Relaxed structures: AgAlSSe

In AgAlSSe, one Al atom in 8 was replaced by Mg, Ga or Ge. All runs used one cell of 32 atoms, in which the atoms and the lattice relaxed.

AgAlSSe (I212121), relaxed in r2SCAN+D3(BJ):
{"group": "I2_12_12_1", "cell": {"a": 5.726, "b": 5.938, "c": 10.556}, "sites": [["Ag", "4c", 0, 0.25, 0.6057], ["Al", "4c", 0, 0.25, 0.1217], ["S", "4b", 0.25, 0.449, 0], ["Se", "4a", 0.2215, 0, 0.25]]}

AgAlSSe (I212121), relaxed in HISS:
{"group": "I2_12_12_1", "cell": {"a": 5.782, "b": 5.943, "c": 10.616}, "sites": [["Ag", "4c", 0, 0.25, 0.6116], ["Al", "4c", 0, 0.25, 0.1202], ["S", "4b", 0.25, 0.4469, 0], ["Se", "4a", 0.215, 0, 0.25]]}

Mg substituting for Al in AgAlSSe (I212121), 1 in 8, spin-polarized, relaxed in r2SCAN:
32
Lattice="5.7428 -5.9125 0 5.7824 5.9514 0 -5.7626 -0.0195 10.7879" pbc="T T T"
Ag 5.777 4.468 1.134
Ag 5.758 -1.464 1.225
Mg 2.886 1.493 1.255
Al 8.649 1.512 1.302
Se 1.607 -2.967 2.708
Se 9.909 0.04 2.708
Se 4.2 -0.04 2.803
Se 1.573 3.025 2.803
Al 2.92 -1.526 4.11
Al 2.852 4.511 4.11
Ag 0.009 1.475 4.255
Ag 5.763 1.51 4.255
S 1.434 -0.34 5.372
S 4.339 3.326 5.372
S 4.307 -2.704 5.47
S 7.209 -0.223 5.47
Ag 2.886 1.493 6.39
Ag 2.866 -4.439 6.663
Al -0.005 -1.483 6.704
Al 5.758 -1.464 6.707
Se 4.422 0.028 8.015
Se 1.35 2.957 8.015
Se 1.217 -2.964 8.128
Se -1.227 -0.002 8.128
Al -0.076 -4.501 9.445
Al 0.066 1.535 9.445
Ag -2.895 -1.496 9.627
Ag 2.885 -1.47 9.627
S -4.416 0.207 10.686
S -1.337 2.74 10.686
S -1.458 -3.269 10.784
S 1.448 0.303 10.784

Mg substituting for Al in AgAlSSe (I212121), 1 in 8, spin-polarized, relaxed in PBEsol:
32
Lattice="5.6608 -5.7997 0 5.7033 5.8412 0 -5.682 -0.0208 10.8752" pbc="T T T"
S 4.253 -3.143 0.007
S 7.1 0.274 0.007
Ag 5.677 -1.434 1.241
Mg 2.846 1.465 1.249
Ag 5.698 4.386 1.156
Al 8.528 1.486 1.316
Se 1.538 -2.908 2.73
Se 9.815 0.04 2.73
Se 4.179 -0.024 2.822
Se 1.514 2.955 2.822
Al 2.88 -1.493 4.137
Al 2.812 4.424 4.137
Ag -0.003 1.453 4.294
Ag 5.695 1.478 4.294
S 1.409 -0.288 5.409
S 4.284 3.219 5.409
S 4.24 -2.689 5.516
S 7.113 -0.18 5.516
Ag 2.846 1.465 6.447
Ag 2.825 -4.355 6.718
Al -0.005 -1.455 6.758
Al 5.677 -1.434 6.765
Se 4.318 0.033 8.081
Se 1.374 2.898 8.081
Se 1.243 -2.903 8.198
Se -1.253 -0.008 8.198
Al -0.074 -4.416 9.521
Al 0.063 1.506 9.521
Ag -2.848 -1.487 9.696
Ag 2.838 -1.423 9.696
S -4.349 0.157 10.766
S -1.322 2.732 10.766

Mg substituting for Al in AgAlSSe (I212121), 1 in 8, spin-polarized, relaxed in r2SCAN+D3(BJ):
32
Lattice="5.7048 -5.8951 0 5.7402 5.9301 0 -5.7225 -0.0175 10.712" pbc="T T T"
Ag 5.736 4.452 1.129
Ag 5.718 -1.461 1.192
Mg 2.866 1.487 1.254
Al 8.588 1.504 1.299
Se 1.586 -2.962 2.691
Se 9.85 0.04 2.691
Se 4.177 -0.044 2.775
Se 1.554 3.018 2.775
Al 2.901 -1.523 4.075
Al 2.83 4.497 4.075
Ag 0.014 1.476 4.237
Ag 5.717 1.498 4.237
S 1.423 -0.34 5.331
S 4.308 3.313 5.331
S 4.277 -2.699 5.433
S 7.159 -0.222 5.433
Ag 2.866 1.487 6.322
Ag 2.848 -4.426 6.61
Al -0.004 -1.478 6.662
Al 5.718 -1.461 6.668
Se 4.379 0.028 7.957
Se 1.352 2.946 7.957
Se 1.217 -2.953 8.073
Se -1.226 -0.003 8.073
Al -0.074 -4.488 9.375
Al 0.065 1.532 9.375
Ag -2.871 -1.495 9.572
Ag 2.862 -1.462 9.572
S -4.383 0.206 10.612
S -1.331 2.733 10.612
S -1.445 -3.257 10.709
S 1.436 0.3 10.709

Mg substituting for Al in AgAlSSe (I212121), 1 in 8, spin-polarized, relaxed in HISS:
32
Lattice="5.7472 -5.8836 0 5.8037 5.9387 0 -5.7754 -0.0276 10.8021" pbc="T T T"
S 4.313 -3.241 0
S 7.224 0.34 0
Mg 2.895 1.492 1.219
Ag 5.797 4.461 1.17
Ag 5.768 -1.45 1.284
Al 8.67 1.519 1.289
Se 1.645 -2.938 2.701
Se 9.892 0.037 2.701
Se 4.187 -0.015 2.826
Se 1.603 2.998 2.826
Al 2.921 -1.51 4.137
Al 2.869 4.493 4.137
Ag -0.025 1.449 4.212
Ag 5.814 1.534 4.212
S 1.434 -0.341 5.389
S 4.356 3.324 5.389
S 4.314 -2.675 5.476
S 7.223 -0.225 5.476
Ag 2.895 1.492 6.46
Ag 2.867 -4.42 6.702
Al -0.007 -1.478 6.705
Al 5.768 -1.45 6.704
Se 4.463 0.035 8.031
Se 1.327 2.949 8.031
Se 1.19 -2.956 8.139
Se -1.204 0.001 8.139
Al -0.083 -4.485 9.468
Al 0.069 1.529 9.468
Ag -2.898 -1.493 9.579
Ag 2.884 -1.463 9.579
S -4.429 0.195 10.693
S -1.332 2.733 10.693

Ga substituting for Al in AgAlSSe (I212121), 1 in 8, relaxed in r2SCAN:
32
Lattice="5.7646 -5.9641 0 5.7652 5.9647 0 -5.7649 -0.0003 10.6334" pbc="T T T"
S 4.328 -3.295 0.001
S 7.201 0.313 0.001
Ag 5.765 -1.491 1.131
Ag 5.765 4.474 1.125
Ga 2.883 1.491 1.308
Al 8.647 1.492 1.291
Se 1.617 -2.977 2.655
Se 4.175 -0.002 2.675
Se 9.912 -0.005 2.655
Se 1.59 2.985 2.675
Al 2.881 -1.489 4.027
Al 2.884 4.471 4.027
Ag -0.017 1.481 4.191
Ag 5.782 1.501 4.191
S 4.321 -2.672 5.319
S 1.44 -0.307 5.317
S 7.209 -0.31 5.319
S 4.325 3.289 5.317
Ag 2.882 -4.473 6.454
Ag 2.883 1.491 6.451
Al 0 -1.491 6.608
Al 5.765 -1.491 6.608
Se 1.267 -2.982 7.974
Se -1.267 0 7.974
Se 4.5 0.005 7.971
Se 1.265 2.978 7.971
Al 0.006 -4.477 9.345
Al -0.006 1.495 9.345
Ag -2.873 -1.507 9.485
Ag 2.873 -1.475 9.485
S -4.32 0.284 10.616
S -1.445 2.698 10.616

Ga substituting for Al in AgAlSSe (I212121), 1 in 8, relaxed in PBEsol:
32
Lattice="5.6834 -5.8476 0 5.6844 5.8486 0 -5.6839 -0.0005 10.733" pbc="T T T"
S 4.269 -3.185 0.002
S 7.099 0.262 0.002
Ag 5.684 4.387 1.135
Ag 5.684 -1.462 1.154
Ga 2.842 1.462 1.323
Al 8.526 1.463 1.303
Se 1.55 -2.917 2.678
Se 4.16 0 2.701
Se 9.817 -0.006 2.678
Se 1.524 2.925 2.701
Al 2.84 -1.459 4.063
Al 2.844 4.384 4.063
Ag -0.019 1.452 4.225
Ag 5.703 1.472 4.225
S 4.259 -2.664 5.369
S 1.419 -0.256 5.367
S 7.109 -0.26 5.369
S 4.265 3.181 5.367
Ag 2.842 -4.386 6.52
Ag 2.842 1.462 6.515
Al 0 -1.462 6.672
Al 5.684 -1.462 6.671
Se 1.294 -2.923 8.05
Se -1.295 -0.001 8.05
Se 4.396 0.008 8.045
Se 1.288 2.917 8.045
Al 0.009 -4.389 9.434
Al -0.009 1.465 9.434
Ag -2.835 -1.482 9.566
Ag 2.834 -1.442 9.566
S -4.255 0.234 10.716
S -1.429 2.69 10.716

Ga substituting for Al in AgAlSSe (I212121), 1 in 8, relaxed in r2SCAN+D3(BJ):
32
Lattice="5.7267 -5.9428 0 5.7269 5.943 0 -5.7268 -0.0001 10.5606" pbc="T T T"
S 4.301 -3.282 0.002
S 7.152 0.31 0.002
Ag 5.727 -1.486 1.11
Ag 5.727 4.457 1.105
Ga 2.863 1.486 1.305
Al 8.59 1.486 1.287
Se 1.598 -2.965 2.637
Se 9.856 -0.006 2.637
Se 4.159 -0.001 2.657
Se 1.568 2.973 2.657
Al 2.862 -1.482 3.995
Al 2.865 4.454 3.995
Ag -0.019 1.475 4.176
Ag 5.746 1.496 4.176
S 4.292 -2.664 5.283
S 1.43 -0.303 5.281
S 7.162 -0.308 5.283
S 4.297 3.275 5.281
Ag 2.863 -4.457 6.395
Ag 2.863 1.486 6.394
Al 0 -1.486 6.568
Al 5.727 -1.486 6.568
Se 1.269 -2.972 7.919
Se -1.269 0 7.919
Se 4.461 0.005 7.917
Se 1.265 2.967 7.917
Al 0.008 -4.461 9.276
Al -0.008 1.49 9.276
Ag -2.852 -1.503 9.432
Ag 2.852 -1.469 9.432
S -4.29 0.28 10.543
S -1.437 2.692 10.543

Ga substituting for Al in AgAlSSe (I212121), 1 in 8, relaxed in HISS:
32
Lattice="5.787 -5.9446 0 5.7876 5.9451 0 -5.7873 -0.0003 10.6196" pbc="T T T"
S 4.344 -3.29 0.001
S 7.23 0.318 0.001
Ag 5.787 -1.486 1.182
Ag 5.787 4.459 1.177
Ga 2.894 1.486 1.292
Al 8.681 1.487 1.276
Se 1.652 -2.967 2.652
Se 4.158 -0.001 2.669
Se 9.922 -0.004 2.652
Se 1.629 2.974 2.669
Al 2.892 -1.484 4.035
Al 2.896 4.457 4.035
Ag -0.014 1.477 4.131
Ag 5.801 1.495 4.131
S 4.338 -2.655 5.311
S 1.446 -0.314 5.311
S 7.236 -0.317 5.311
S 4.342 3.286 5.311
Ag 2.893 -4.459 6.499
Ag 2.894 1.486 6.497
Al 0 -1.486 6.586
Al 5.787 -1.486 6.585
Se 1.244 -2.972 7.965
Se -1.244 -0.001 7.965
Se 4.548 0.004 7.962
Se 1.239 2.968 7.962
Al 0.006 -4.461 9.346
Al -0.006 1.488 9.346
Ag -2.887 -1.5 9.421
Ag 2.887 -1.473 9.421
S -4.337 0.295 10.606
S -1.45 2.677 10.606

Ge substituting for Al in AgAlSSe (I212121), 1 in 8, relaxed in r2SCAN:
32
Lattice="5.7668 -5.9763 0 5.7724 5.9818 0 -5.7696 -0.0028 10.709" pbc="T T T"
Ag 5.769 -1.492 1.049
Ag 5.772 4.487 1.156
Ge 2.885 1.496 1.332
Al 8.655 1.499 1.312
Se 1.618 -2.995 2.691
Se 4.248 -0.103 2.734
Se 9.92 0.011 2.691
Se 1.523 3.096 2.734
Al 2.912 -1.552 4.091
Al 2.859 4.545 4.091
Ag 0.027 1.48 4.219
Ag 5.744 1.512 4.219
S 1.454 -0.339 5.343
S 4.317 3.332 5.343
S 4.333 -2.727 5.407
S 7.205 -0.257 5.407
Ag 2.885 1.496 6.43
Ag 2.883 -4.483 6.581
Al -0.001 -1.495 6.651
Al 5.769 -1.492 6.66
Se 1.229 -2.997 8.047
Se -1.231 0.007 8.047
Se 4.456 -0.005 7.992
Se 1.315 2.998 7.992
Al -0.048 -4.519 9.381
Al 0.047 1.529 9.381
Ag -2.856 -1.496 9.543
Ag 2.854 -1.494 9.543
S -4.386 0.233 10.645
S -1.382 2.754 10.645
S -1.453 -3.318 10.701
S 1.452 0.329 10.701

Ge substituting for Al in AgAlSSe (I212121), 1 in 8, relaxed in PBEsol:
32
Lattice="5.6824 -5.852 0 5.6938 5.8631 0 -5.6881 -0.0056 10.8089" pbc="T T T"
Ag 5.687 -1.459 1.065
Ag 5.692 4.399 1.174
Ge 2.845 1.467 1.345
Al 8.534 1.473 1.325
Se 1.549 -2.933 2.717
Se 9.824 0.015 2.717
Se 7.148 -2.82 2.755
Se 4.225 -0.097 2.755
Al 2.871 -1.519 4.128
Al 2.82 4.454 4.128
Ag 0.03 1.453 4.25
Ag 5.661 1.481 4.25
S 1.432 -0.286 5.393
S 4.259 3.22 5.393
S 4.273 -2.717 5.455
S 7.101 -0.201 5.455
Ag 2.845 1.467 6.497
Ag 2.84 -4.39 6.638
Al -0.001 -1.464 6.715
Al 5.687 -1.459 6.721
Se 1.255 -2.935 8.124
Se -1.258 0.007 8.124
Se 4.349 -0.004 8.068
Se 1.342 2.939 8.068
Al -0.048 -4.43 9.469
Al 0.045 1.501 9.469
Ag -2.819 -1.466 9.631
Ag 2.817 -1.463 9.631
S -1.434 -3.207 10.8
S -4.321 0.183 10.751
S 1.432 0.278 10.8
S -1.364 2.74 10.751

Ge substituting for Al in AgAlSSe (I212121), 1 in 8, relaxed in r2SCAN+D3(BJ):
32
Lattice="5.7236 -5.9614 0 5.7268 5.9646 0 -5.7252 -0.0016 10.6316" pbc="T T T"
Ag 5.725 -1.489 0.993
Ag 5.726 4.474 1.14
Ge 2.863 1.492 1.341
Al 8.588 1.493 1.312
Se 1.593 -2.991 2.675
Se 7.216 -2.86 2.705
Se 4.234 -0.118 2.705
Se 9.856 0.012 2.675
Al 2.895 -1.553 4.055
Al 2.831 4.536 4.055
Ag 0.041 1.48 4.2
Ag 5.685 1.504 4.2
S 1.447 -0.338 5.302
S 4.279 3.322 5.302
S 4.302 -2.727 5.37
S 7.147 -0.251 5.37
Ag 2.863 1.492 6.372
Ag 2.861 -4.471 6.525
Al 0 -1.491 6.604
Al 5.725 -1.489 6.619
Se 4.41 -0.01 7.938
Se 1.316 2.993 7.938
Se 1.227 -2.99 7.988
Se -1.228 0.008 7.988
Al -0.045 -4.511 9.31
Al 0.044 1.529 9.31
Ag -2.827 -1.488 9.493
Ag 2.826 -1.493 9.493
S -1.443 -3.313 10.621
S -4.345 0.236 10.574
S 1.442 0.331 10.621
S -1.38 2.744 10.574
